Relaxed structures: Ca2CuZn4Si3

In Ca2CuZn4Si3, one Si atom in 9 (4-fold site) was replaced by Sn or Sb. All runs used one cell of 30 atoms, in which the atoms and the lattice relaxed.

Ca2CuZn4Si3 (C222), relaxed in r2SCAN (VASP):
{"group": "C222", "cell": {"a": 5.718, "b": 5.755, "c": 10.61}, "sites": [["Ca", "4k", 0.25, 0.25, 0.7513], ["Cu", "2a", 0, 0, 0], ["Si", "2b", 0, 0.5, 0], ["Si", "4k", 0.25, 0.25, 0.3609], ["Zn", "2c", 0, 0.5, 0.5], ["Zn", "2d", 0, 0, 0.5], ["Zn", "4k", 0.25, 0.25, 0.1335]]}

Ca2CuZn4Si3 (C222), relaxed in PBEsol (GPAW):
{"group": "C222", "cell": {"a": 5.667, "b": 5.701, "c": 10.586}, "sites": [["Ca", "4k", 0.25, 0.25, 0.7509], ["Cu", "2a", 0, 0, 0], ["Si", "2b", 0, 0.5, 0], ["Si", "4k", 0.25, 0.25, 0.3604], ["Zn", "2c", 0, 0.5, 0.5], ["Zn", "2d", 0, 0, 0.5], ["Zn", "4k", 0.25, 0.25, 0.1345]]}

Ca2CuZn4Si3 (C222), relaxed in BEEF-vdW (VASP):
{"group": "C222", "cell": {"a": 5.79, "b": 5.828, "c": 10.767}, "sites": [["Ca", "4k", 0.25, 0.25, 0.7501], ["Cu", "2a", 0, 0, 0], ["Si", "2b", 0, 0.5, 0], ["Si", "4k", 0.25, 0.25, 0.3606], ["Zn", "2c", 0, 0.5, 0.5], ["Zn", "2d", 0, 0, 0.5], ["Zn", "4k", 0.25, 0.25, 0.1346]]}

Sn substituting for Si (4-fold site) in Ca2CuZn4Si3 (C222), 1 in 9, relaxed in r2SCAN (VASP):
{"group": "C222", "cell": {"a": 5.776, "b": 17.271, "c": 10.715}, "sites": [["Ca", "4k", 0.25, 0.25, 0.7461], ["Ca", "8l", 0.2468, 0.4169, 0.2537], ["Cu", "2a", 0, 0, 0], ["Cu", "4g", 0, 0.3285, 0], ["Si", "4g", 0, 0.1719, 0], ["Si", "4k", 0.25, 0.25, 0.3625], ["Si", "8l", 0.2486, 0.0839, 0.6372], ["Sn", "2b", 0, 0.5, 0], ["Zn", "2c", 0, 0.5, 0.5], ["Zn", "2d", 0, 0, 0.5], ["Zn", "4h", 0, 0.1669, 0.5], ["Zn", "4h", 0, 0.3331, 0.5], ["Zn", "4k", 0.25, 0.25, 0.1385], ["Zn", "8l", 0.2354, 0.0899, 0.8617]]}

Sn substituting for Si (4-fold site) in Ca2CuZn4Si3 (C222), 1 in 9, relaxed in PBEsol (GPAW):
{"group": "C222", "cell": {"a": 5.725, "b": 17.12, "c": 10.683}, "sites": [["Ca", "4k", 0.25, 0.25, 0.7458], ["Ca", "8l", 0.2465, 0.4169, 0.2541], ["Cu", "2a", 0, 0, 0], ["Cu", "4g", 0, 0.3291, 0], ["Si", "4g", 0, 0.1718, 0], ["Si", "4k", 0.25, 0.25, 0.362], ["Si", "8l", 0.2487, 0.0838, 0.6376], ["Sn", "2b", 0, 0.5, 0], ["Zn", "2c", 0, 0.5, 0.5], ["Zn", "2d", 0, 0, 0.5], ["Zn", "4h", 0, 0.167, 0.5], ["Zn", "4h", 0, 0.333, 0.5], ["Zn", "4k", 0.25, 0.25, 0.1391], ["Zn", "8l", 0.2348, 0.0896, 0.8611]]}

Sn substituting for Si (4-fold site) in Ca2CuZn4Si3 (C222), 1 in 9, relaxed in BEEF-vdW (VASP):
{"group": "C222", "cell": {"a": 5.852, "b": 17.507, "c": 10.881}, "sites": [["Ca", "4k", 0.25, 0.25, 0.7439], ["Ca", "8l", 0.2456, 0.4171, 0.256], ["Cu", "2a", 0, 0, 0], ["Cu", "4g", 0, 0.3283, 0], ["Si", "4g", 0, 0.1728, 0], ["Si", "4k", 0.25, 0.25, 0.3624], ["Si", "8l", 0.2485, 0.0839, 0.6373], ["Sn", "2b", 0, 0.5, 0], ["Zn", "2c", 0, 0.5, 0.5], ["Zn", "2d", 0, 0, 0.5], ["Zn", "4h", 0, 0.1669, 0.5], ["Zn", "4h", 0, 0.3329, 0.5], ["Zn", "4k", 0.25, 0.25, 0.1402], ["Zn", "8l", 0.2334, 0.0905, 0.8607]]}

Sb substituting for Si (4-fold site) in Ca2CuZn4Si3 (C222), 1 in 9, relaxed in r2SCAN (VASP):
{"group": "C222", "cell": {"a": 5.784, "b": 17.259, "c": 10.719}, "sites": [["Ca", "4k", 0.25, 0.25, 0.7461], ["Ca", "8l", 0.247, 0.4165, 0.2539], ["Cu", "2a", 0, 0, 0], ["Cu", "4g", 0, 0.3284, 0], ["Sb", "2b", 0, 0.5, 0], ["Si", "4g", 0, 0.1711, 0], ["Si", "4k", 0.25, 0.25, 0.3626], ["Si", "8l", 0.2493, 0.0834, 0.637], ["Zn", "2c", 0, 0.5, 0.5], ["Zn", "2d", 0, 0, 0.5], ["Zn", "4h", 0, 0.1669, 0.5], ["Zn", "4h", 0, 0.333, 0.5], ["Zn", "4k", 0.25, 0.25, 0.1383], ["Zn", "8l", 0.2313, 0.09, 0.8609]]}

Sb substituting for Si (4-fold site) in Ca2CuZn4Si3 (C222), 1 in 9, relaxed in PBEsol (GPAW):
{"group": "C222", "cell": {"a": 5.73, "b": 17.109, "c": 10.684}, "sites": [["Ca", "4k", 0.25, 0.25, 0.7453], ["Ca", "8l", 0.247, 0.4166, 0.2541], ["Cu", "2a", 0, 0, 0], ["Cu", "4g", 0, 0.3285, 0], ["Sb", "2b", 0, 0.5, 0], ["Si", "4g", 0, 0.1715, 0], ["Si", "4k", 0.25, 0.25, 0.3626], ["Si", "8l", 0.2494, 0.0834, 0.6375], ["Zn", "2c", 0, 0.5, 0.5], ["Zn", "2d", 0, 0, 0.5], ["Zn", "4h", 0, 0.1667, 0.5], ["Zn", "4h", 0, 0.3331, 0.5], ["Zn", "4k", 0.25, 0.25, 0.1396], ["Zn", "8l", 0.2319, 0.09, 0.8606]]}

Sb substituting for Si (4-fold site) in Ca2CuZn4Si3 (C222), 1 in 9, relaxed in BEEF-vdW (VASP):
{"group": "C222", "cell": {"a": 5.868, "b": 17.488, "c": 10.876}, "sites": [["Ca", "4k", 0.25, 0.25, 0.7434], ["Ca", "8l", 0.2461, 0.4166, 0.2558], ["Cu", "2a", 0, 0, 0], ["Cu", "4g", 0, 0.3278, 0], ["Sb", "2b", 0, 0.5, 0], ["Si", "4g", 0, 0.1721, 0], ["Si", "4k", 0.25, 0.25, 0.363], ["Si", "8l", 0.2494, 0.0834, 0.6373], ["Zn", "2c", 0, 0.5, 0.5], ["Zn", "2d", 0, 0, 0.5], ["Zn", "4h", 0, 0.1666, 0.5], ["Zn", "4h", 0, 0.3331, 0.5], ["Zn", "4k", 0.25, 0.25, 0.1404], ["Zn", "8l", 0.2301, 0.0907, 0.8602]]}
